Crystal record: Mg2Pd (P6222)

This crystal was built from Mg2Ni (P6222) by replacing Ni by Pd.

How was it computed?
Structure relaxed by PBEsol in the program VASP. Relaxed separately: the machine-learned potential PET-OMat-S.

Computing times, on virtual CPUs of a shared server
Method | k-points | One run
PBEsol (VASP) | 8×8×3 | 2.3 min on 2 CPUs
PET-OMat-S | n/a | under 1 s on 1 CPU
One run is the wall time to compute the 18-atom cell from scratch, at fixed geometry with those k-points, plus any analysis of its bands, orbitals and charges, which differs between methods.

The density of states is a broadened average over interpolated bands, and can be 20% or more from the value at the Fermi level itself.

Where are the atoms?
The crystal is hexagonal, P6222 (No. 180), with a = 5.405 Å, c = 13.281 Å. Its sites are Mg 6f (1/2, 0, 0.1174), 6i (0.1649, 0.3298, 0); Pd 3b (0, 0, 0.1667), 3d (0, 1/2, 0.1667).

What does the calculation predict?
Formation energy (eV/atom): PBEsol gives −0.510, PET-OMat-S gives −0.523
Volume per atom (Å³): PBEsol gives 18.66, PET-OMat-S gives 19.25
Bulk modulus (GPa): PET-OMat-S gives 65
Density of states within 0.4 eV of E_F (states/eV per atom): PBEsol gives 0.36

It has no band gap in PBEsol, and the states at the Fermi level are mainly Pd d and Pd p.

What is known of its stability?
At 0 K, PET-OMat-S finds no imaginary vibration in a supercell of 72 atoms.